ZrSn3S7Se (Pm)

The starting structure is that of SnS2 (P-3m1), with 1/8 of the S replaced by Se and 1/4 of the Sn replaced by Zr in one ordered arrangement.

Structure relaxed by HSE06+D3 in the program VASP. Relaxed separately: r2SCAN+D3(BJ) (our DFT code) and the machine-learned potential MACE-MPA-0+D3(BJ).

Computing times, on virtual CPUs of a shared AMD EPYC server
Method | k-points | One run
HSE06+D3 (VASP) | 2×4×2 | not given
r2SCAN+D3(BJ) (our DFT code) | 3×7×3 | 88 s on 1 CPU
GLLB-SC (GPAW) | 3×7×3 | not given
HLE17 (VASP) | 3×7×3 | not given
HISS (our DFT code) | 2×4×2 | 2.2 min on 1 CPU
G0W0@PBE (VASP) | 2×5×2 | not given
MACE-MPA-0+D3(BJ) | n/a | under 1 s on 1 CPU
One run is the wall time to compute the 12-atom cell from scratch, at fixed geometry with those k-points, plus any analysis of its bands, orbitals and charges, which differs between methods. Semilocal runs correct the energies, forces and stresses of HSE06+D3 (VASP) and HISS (our DFT code) for a coarse k-mesh, and a single run's time leaves them out.

The formation energy's elemental references include the S8 molecule. HSE06+D3 (VASP): In tests on layered crystals, this functional mostly had a layer's own lattice within 1%, but put the layers 2 to 3% too far apart. The HSE06+D3 k-mesh is coarse, which can put its gap about 0.05 eV off.

The crystal is monoclinic (Pm). Its primitive cell in extended XYZ format, in Å:
12
Lattice="8.7886 0 -0.0815 0 3.6633 0 -0.2667 0 8.8916" pbc="T T T"
S 6.741 1.832 8.534
S 5.996 1.832 4.66
S 8.272 0 2.442
S 2.497 1.832 4.155
S 1.745 1.832 0.36
S 4.748 0 1.838
S 3.839 0 6.953
Se 0.186 0 6.263
Zr 2.112 1.832 6.77
Sn 8.504 0 8.806
Sn 4.236 0 4.337
Sn 6.515 1.832 2.147

Zr has 4 S at 2.52 to 2.64 and 2 Se at 2.71 Å.

At 0 K, rVV10 in our DFT code finds no imaginary vibration at the zone centre.

Property | HSE06+D3 | r2SCAN+D3(BJ) | MACE-MPA-0+D3(BJ)
Band gap (eV) | 1.16 | 0.67 | n/a
Formation energy (eV/atom) | n/a | −0.854 | −0.769
Volume per atom (Å³) | 23.85 | 23.45 | 22.57
Bulk modulus (GPa) | n/a | n/a | 39
Harmonic-mean electron mass (m_e) | 0.497 | 0.546 | n/a
Shear modulus (GPa) | n/a | n/a | 24

In HSE06+D3 the gap is indirect; the valence edge is mainly Se p and S p; the conduction edge is mainly Sn s, Zr d and S p. Local-orbital LDA in the program CP2K disagrees on the band gap, giving 0.17 eV. LDA in the program VASP disagrees on the band gap, giving 0.19 eV.